Relaxed structures: ZrCu5

In ZrCu5, every Zr atom was replaced by Sc, Ti or Nb. Each began in the structure of ZrCu5, and the atoms and the lattice relaxed within its symmetry.

ZrCu5 (F-43m), relaxed in r2SCAN (our DFT code):
{"group": "F-43m", "cell": {"a": 6.825}, "sites": [["Cu", "4c", 0.25, 0.25, 0.25], ["Cu", "16e", 0.1241, 0.1241, 0.6241], ["Zr", "4a", 0, 0, 0]]}

ZrCu5 (F-43m), relaxed in LDA (Quantum ESPRESSO):
{"group": "F-43m", "cell": {"a": 6.708}, "sites": [["Cu", "4c", 0.25, 0.25, 0.25], ["Cu", "16e", 0.1242, 0.1242, 0.6242], ["Zr", "4a", 0, 0, 0]]}

ZrCu5 (F-43m), relaxed in SCAN+rVV10 (VASP):
{"group": "F-43m", "cell": {"a": 6.773}, "sites": [["Cu", "4c", 0.25, 0.25, 0.25], ["Cu", "16e", 0.1242, 0.1242, 0.6242], ["Zr", "4a", 0, 0, 0]]}

ScCu5 (F-43m), relaxed in SCAN+rVV10 (VASP):
{"group": "F-43m", "cell": {"a": 6.763}, "sites": [["Cu", "4c", 0.25, 0.25, 0.25], ["Cu", "16e", 0.1243, 0.1243, 0.6243], ["Sc", "4a", 0, 0, 0]]}

TiCu5 (F-43m), relaxed in SCAN+rVV10 (VASP):
{"group": "F-43m", "cell": {"a": 6.643}, "sites": [["Cu", "4c", 0.25, 0.25, 0.25], ["Cu", "16e", 0.1247, 0.1247, 0.6247], ["Ti", "4a", 0, 0, 0]]}

NbCu5 (F-43m), relaxed in PBEsol (our DFT code):
{"group": "F-43m", "cell": {"a": 6.689}, "sites": [["Cu", "4c", 0.25, 0.25, 0.25], ["Cu", "16e", 0.1247, 0.1247, 0.6247], ["Nb", "4a", 0, 0, 0]]}

NbCu5 (F-43m), relaxed in LDA (Quantum ESPRESSO):
{"group": "F-43m", "cell": {"a": 6.614}, "sites": [["Cu", "4c", 0.25, 0.25, 0.25], ["Cu", "16e", 0.1246, 0.1246, 0.6246], ["Nb", "4a", 0, 0, 0]]}

NbCu5 (F-43m), relaxed in SCAN+rVV10 (VASP):
{"group": "F-43m", "cell": {"a": 6.665}, "sites": [["Cu", "4c", 0.25, 0.25, 0.25], ["Cu", "16e", 0.1246, 0.1246, 0.6246], ["Nb", "4a", 0, 0, 0]]}

NbCu5 (F-43m), held on the lattice of ZrCu5, relaxed in r2SCAN (our DFT code):
{"group": "F-43m", "cell": {"a": 6.825}, "sites": [["Cu", "4c", 0.25, 0.25, 0.25], ["Cu", "16e", 0.1247, 0.1247, 0.6247], ["Nb", "4a", 0, 0, 0]]}

NbCu5 (F-43m), held on the lattice of ZrCu5, relaxed in PBEsol (our DFT code):
{"group": "F-43m", "cell": {"a": 6.789}, "sites": [["Cu", "4c", 0.25, 0.25, 0.25], ["Cu", "16e", 0.1247, 0.1247, 0.6247], ["Nb", "4a", 0, 0, 0]]}

NbCu5 (F-43m), held on the lattice of ZrCu5, relaxed in LDA (Quantum ESPRESSO):
{"group": "F-43m", "cell": {"a": 6.708}, "sites": [["Cu", "4c", 0.25, 0.25, 0.25], ["Cu", "16e", 0.1247, 0.1247, 0.6247], ["Nb", "4a", 0, 0, 0]]}

NbCu5 (F-43m), held on the lattice of ZrCu5, relaxed in SCAN+rVV10 (VASP):
{"group": "F-43m", "cell": {"a": 6.772}, "sites": [["Cu", "4c", 0.25, 0.25, 0.25], ["Cu", "16e", 0.1247, 0.1247, 0.6247], ["Nb", "4a", 0, 0, 0]]}
